Relaxed structures: MgLa

A uniaxial stress strained MgLa along [001]. Positive strain is tensile. The atoms and the rest of the lattice relaxed, so that the only stress is the imposed one.

MgLa (Pm-3m), -2% uniaxial strain along [001], relaxed in PBEsol (our DFT code):
{"group": "P4/mmm", "cell": {"a": 3.94, "c": 3.831}, "sites": [["La", "1d", 0.5, 0.5, 0.5], ["Mg", "1a", 0, 0, 0]]}

MgLa (Pm-3m), -2% uniaxial strain along [001], relaxed in LDA (VASP):
{"group": "P4/mmm", "cell": {"a": 3.892, "c": 3.784}, "sites": [["La", "1d", 0.5, 0.5, 0.5], ["Mg", "1a", 0, 0, 0]]}

MgLa (Pm-3m), -2% uniaxial strain along [001], relaxed in r2SCAN (our DFT code):
{"group": "P4/mmm", "cell": {"a": 4.011, "c": 3.901}, "sites": [["La", "1d", 0.5, 0.5, 0.5], ["Mg", "1a", 0, 0, 0]]}

MgLa (Pm-3m), -2% uniaxial strain along [001], relaxed in PBE (SIESTA):
{"group": "P4/mmm", "cell": {"a": 3.993, "c": 3.886}, "sites": [["La", "1d", 0.5, 0.5, 0.5], ["Mg", "1a", 0, 0, 0]]}

MgLa (Pm-3m), -1% uniaxial strain along [001], relaxed in PBEsol (our DFT code):
{"group": "P4/mmm", "cell": {"a": 3.924, "c": 3.87}, "sites": [["La", "1d", 0.5, 0.5, 0.5], ["Mg", "1a", 0, 0, 0]]}

MgLa (Pm-3m), -1% uniaxial strain along [001], relaxed in LDA (VASP):
{"group": "P4/mmm", "cell": {"a": 3.876, "c": 3.822}, "sites": [["La", "1d", 0.5, 0.5, 0.5], ["Mg", "1a", 0, 0, 0]]}

MgLa (Pm-3m), -1% uniaxial strain along [001], relaxed in r2SCAN (our DFT code):
{"group": "P4/mmm", "cell": {"a": 3.996, "c": 3.941}, "sites": [["La", "1d", 0.5, 0.5, 0.5], ["Mg", "1a", 0, 0, 0]]}

MgLa (Pm-3m), -1% uniaxial strain along [001], relaxed in PBE (SIESTA):
{"group": "P4/mmm", "cell": {"a": 3.979, "c": 3.926}, "sites": [["La", "1d", 0.5, 0.5, 0.5], ["Mg", "1a", 0, 0, 0]]}

MgLa (Pm-3m), +1% uniaxial strain along [001], relaxed in PBEsol (our DFT code):
{"group": "P4/mmm", "cell": {"a": 3.893, "c": 3.948}, "sites": [["La", "1d", 0.5, 0.5, 0.5], ["Mg", "1a", 0, 0, 0]]}

MgLa (Pm-3m), +1% uniaxial strain along [001], relaxed in LDA (VASP):
{"group": "P4/mmm", "cell": {"a": 3.845, "c": 3.9}, "sites": [["La", "1d", 0.5, 0.5, 0.5], ["Mg", "1a", 0, 0, 0]]}

MgLa (Pm-3m), +1% uniaxial strain along [001], relaxed in r2SCAN (our DFT code):
{"group": "P4/mmm", "cell": {"a": 3.965, "c": 4.02}, "sites": [["La", "1d", 0.5, 0.5, 0.5], ["Mg", "1a", 0, 0, 0]]}

MgLa (Pm-3m), +1% uniaxial strain along [001], relaxed in PBE (SIESTA):
{"group": "P4/mmm", "cell": {"a": 3.951, "c": 4.005}, "sites": [["La", "1d", 0.5, 0.5, 0.5], ["Mg", "1a", 0, 0, 0]]}

MgLa (Pm-3m), +2% uniaxial strain along [001], relaxed in PBEsol (our DFT code):
{"group": "P4/mmm", "cell": {"a": 3.878, "c": 3.987}, "sites": [["La", "1d", 0.5, 0.5, 0.5], ["Mg", "1a", 0, 0, 0]]}

MgLa (Pm-3m), +2% uniaxial strain along [001], relaxed in LDA (VASP):
{"group": "P4/mmm", "cell": {"a": 3.83, "c": 3.938}, "sites": [["La", "1d", 0.5, 0.5, 0.5], ["Mg", "1a", 0, 0, 0]]}

MgLa (Pm-3m), +2% uniaxial strain along [001], relaxed in r2SCAN (our DFT code):
{"group": "P4/mmm", "cell": {"a": 3.95, "c": 4.06}, "sites": [["La", "1d", 0.5, 0.5, 0.5], ["Mg", "1a", 0, 0, 0]]}

MgLa (Pm-3m), +2% uniaxial strain along [001], relaxed in PBE (SIESTA):
{"group": "P4/mmm", "cell": {"a": 3.934, "c": 4.045}, "sites": [["La", "1d", 0.5, 0.5, 0.5], ["Mg", "1a", 0, 0, 0]]}

MgLa (Pm-3m), +2% uniaxial strain along [001], other dimensions held, relaxed in PBEsol (our DFT code):
{"group": "P4/mmm", "cell": {"a": 3.909, "c": 3.987}, "sites": [["La", "1d", 0.5, 0.5, 0.5], ["Mg", "1a", 0, 0, 0]]}

MgLa (Pm-3m), +2% uniaxial strain along [001], other dimensions held, relaxed in LDA (VASP):
{"group": "P4/mmm", "cell": {"a": 3.861, "c": 3.938}, "sites": [["La", "1d", 0.5, 0.5, 0.5], ["Mg", "1a", 0, 0, 0]]}

MgLa (Pm-3m), +2% uniaxial strain along [001], other dimensions held, relaxed in r2SCAN (our DFT code):
{"group": "P4/mmm", "cell": {"a": 3.98, "c": 4.06}, "sites": [["La", "1d", 0.5, 0.5, 0.5], ["Mg", "1a", 0, 0, 0]]}

MgLa (Pm-3m), +2% uniaxial strain along [001], other dimensions held, relaxed in PBE (SIESTA):
{"group": "P4/mmm", "cell": {"a": 3.965, "c": 4.045}, "sites": [["La", "1d", 0.5, 0.5, 0.5], ["Mg", "1a", 0, 0, 0]]}
